HfVCS (P-6m2)

HfVCS was modelled from HfNbCS (P-6m2) by replacing Nb by V.

r2SCAN: meta-GGA DFT (our DFT code), gave the structure
PBEsol: plane-wave DFT (our DFT code), relaxed for itself

Computing times, on virtual CPUs of a shared AMD EPYC server
Method | k-points | One run
r2SCAN (our DFT code) | 13×13×3 | 42 s on 1 CPU
PBEsol (our DFT code) | 13×13×3 | 22 s on 1 CPU
r2SCAN+SOC (our DFT code) | 13×13×3 | 1.8 min on 1 CPU
HSE06 (our DFT code) | 11×11×3 | 49 s on 6 CPUs
HISS (our DFT code) | 11×11×3 | 46 s on 6 CPUs
PBEsol+DMFT (w2dynamics) | 16×16×4 | not given
One run is the wall time to compute the 8-atom cell from scratch, at fixed geometry with those k-points, plus any analysis of its bands, orbitals and charges, which differs between methods. DMFT's k-points and times are for primitive cells, which can have fewer atoms, and one run covers its bands and all the iterations of its loop.

The formation energy's elemental references include diamond-cubic C and the S8 molecule. The resistivity is only the part that phonons cause in a perfect, ordered crystal, by the Boltzmann equation with harmonic phonons and no thermal expansion. In tests, half of 74 compounds measured 1.1 to 2 times r2SCAN's value, or 1.2 to 2.1 times PBEsol's, in part from their defects. A quarter measured more, carbides often several times as much, and a few about a third less than was computed. Spin-orbit coupling is left out, and can matter with Hf: in tests with Ta, W, Re, Ir and Pt, leaving it out put the resistivity 4 to 36% low. With a mean free path under about 3 nm a real metal's resistivity begins to saturate. That is left out, and may be why PBEsol puts titanium's and vanadium's about 25% high. Vanadium's is 60% high in r2SCAN, which makes its coupling too strong. The mean over directions is the inverse of the mean conductivity, and is near a polycrystal's value.

data_HfVCS
_symmetry_space_group_name_H-M 'P-6m2'
_symmetry_Int_Tables_number 187
_cell_length_a 3.276
_cell_length_b 3.276
_cell_length_c 11.244
_cell_angle_alpha 90
_cell_angle_beta 90
_cell_angle_gamma 120
loop_
_atom_site_label
_atom_site_fract_x
_atom_site_fract_y
_atom_site_fract_z
C1 0.3333 0.6667 0.2303
S1 0.6667 0.3333 0
S2 0 0 0.5
V1 0 0 0.1423
Hf1 0.6667 0.3333 0.3357

At 0 K, r2SCAN finds no imaginary vibration in a supercell of 400 atoms, though the machine-learned potential PET-MAD-S 1.6 finds it unstable, with imaginary vibration in a supercell of 32 atoms (down to 27i cm⁻¹).

Method | Formation energy (eV/atom) | Volume per atom (Å³) | Resistivity from phonons at 300 K (mean over directions), in μΩ cm | Bulk modulus (GPa)
r2SCAN | −1.156 | 13.06 | 65.1 | n/a
PBEsol | −1.099 | 12.68 | 48.6 | 199

It has no band gap in r2SCAN, and the states at the Fermi level are mainly V d. It has none in HSE06 or HISS either. VdW-DF2 in the program VASP disagrees on the volume per atom, giving 14.12 Å³. Dynamical mean-field theory (PBEsol+DMFT in w2dynamics; U = 4.9 eV and J = 0.64 eV on V d; a static U of 3 eV on S p) describes the paramagnet at 600 K. Such results depend on U and J, and some true Mott insulators stay metals. The paramagnet is a Fermi liquid. It has a mass enhancement of 1.3 and no large unscreened d moment.